Trigonal Ag3LiCd2 from first principles

This crystal was built from AgCd (Pm-3m) by replacing 33.3% of the Cd by Li in an ordered pattern.

We optimised the atoms and lattice with plane-wave PBEsol in VASP, keeping the symmetry. For comparison we relaxed it with the machine-learned potential PET-OMat-S.

Computing times, on virtual CPUs of a shared server
Method | k-points | One run
PBEsol (VASP) | 9×9×7 | 83 s on 1 CPU
MS2 (VASP) | 9×9×7 | 91 s on 2 CPUs
PET-OMat-S | n/a | under 1 s on 1 CPU
One run is the wall time to compute the 6-atom cell from scratch, at fixed geometry with those k-points, plus any analysis of its bands, orbitals and charges, which differs between methods.

PBEsol: This metal's shear constants change too much with the k-mesh or smearing to give. The plasma energy is the unscreened one, from the bands' slopes on the Fermi surface, which was sampled on a fine grid of its own, and not on the k-mesh. It is not the plasmon's energy, which is shifted by transitions between bands. Among metals that have been measured, Drude fits to optical data mostly come within 10% of such values for simple and noble metals. They are up to about 40% lower for transition metals and their compounds, and lower still for strongly correlated ones. The mean over directions is a root mean square. The product ρλ of resistivity and mean free path follows from the Fermi surface alone, which was sampled on a fine grid of its own, and not on the k-mesh. It assumes one mean free path λ for all electrons, and gives neither ρ nor λ by itself. The smaller it is, the less resistivity a thin film's or wire's surfaces add. As a guide to real films it is rough: among metals that have been measured, fits to resistivity against thickness match it for some, and are larger for most, at times tenfold. The mean over directions is a harmonic one.

Property | PBEsol | PET-OMat-S
Formation energy (eV/atom) | −0.139 | −0.149
Volume per atom (Å³) | 17.35 | 18.62
Drude plasma energy (mean over directions), in eV | 8.07 | n/a
Resistivity times mean free path, ρλ (mean over directions), in 10⁻¹⁶ Ω m² | 9.50 | n/a

It has no band gap in PBEsol.

At 0 K, PET-OMat-S finds a vibration that is very soft or unstable.

The crystal is trigonal (P-3m1). Its primitive cell in extended XYZ format, in Å:
6
Lattice="3.2638 0 3.2638 0 3.2638 3.2638 -3.2566 -3.2566 3.2566" pbc="T T T"
Ag -3.228 -3.228 3.228
Ag 0.002 0.002 3.261
Ag -0.024 -0.024 6.551
Li -1.626 -1.626 4.89
Cd 1.633 1.633 4.894
Cd -1.629 -1.629 1.629